Orthorhombic Au5In2 from first principles

This crystal was derived from Ag5In2 (C2/c) by replacing Ag by Au.

Method
The geometry is from r2SCAN (our DFT code, 500 eV cutoff) under symmetry constraints. Values from PBEsol (our DFT code) and the machine-learned potential PET-OMat-S follow a separate relaxation.

Computing times, on virtual CPUs of a shared AMD EPYC server
Method | k-points | One run
r2SCAN (our DFT code) | 5×5×5 | 84 s on 1 CPU
r2SCAN (VASP) | 5×5×5 | not given
PBEsol (our DFT code) | 5×5×5 | 81 s on 1 CPU
r2SCAN+rVV10 (our DFT code) | 5×5×5 | 36 s on 2 CPUs
r2SCAN-L (VASP) | 5×5×5 | not given
HSE06 (our DFT code) | 5×5×5 | 70 s on 8 CPUs
PET-OMat-S | n/a | under 1 s on 1 CPU
One run is the wall time to compute the 14-atom cell from scratch, at fixed geometry with those k-points, plus any analysis of its bands, orbitals and charges, which differs between methods.

A machine-learned potential finds that this structure, once disturbed, distorts and gains at least 6 meV per atom. The density of states is a broadened average over interpolated bands, and can be 20% or more from the value at the Fermi level itself.

Properties
Formation energy (eV/atom): r2SCAN gives −0.153, PBEsol gives −0.138, PET-OMat-S gives −0.146
Volume per atom (Å³): r2SCAN gives 19.20, PBEsol gives 18.69, PET-OMat-S gives 19.74
Density of states within 0.4 eV of E_F (states/eV per atom): r2SCAN gives 0.30, PBEsol gives 0.32
Highest phonon at Γ (cm⁻¹): PBEsol gives 165, PET-OMat-S gives 150

It has no band gap in r2SCAN. It has none in HSE06 either.

Stability
At 0 K, PBEsol finds a vibration that is very soft or unstable.

Structure
The crystal is orthorhombic (Cccm). Its primitive cell in extended XYZ format, in Å:
14
Lattice="6.3248 -3.4831 0.1065 6.3248 3.4831 0.1065 -0.1027 0 6.0976" pbc="T T T"
Au -0.077 0 4.573
Au -0.026 0 1.524
Au 7.745 -1.444 3.18
Au 4.802 1.444 3.131
Au 4.853 -1.444 0.082
Au 7.797 1.444 0.131
Au 2.852 0 1.573
Au 9.695 0 4.738
Au 9.747 0 1.689
Au 2.8 0 4.622
In 7.651 -1.354 0.129
In 4.999 1.354 0.084
In 4.948 -1.354 3.133
In 7.599 1.354 3.178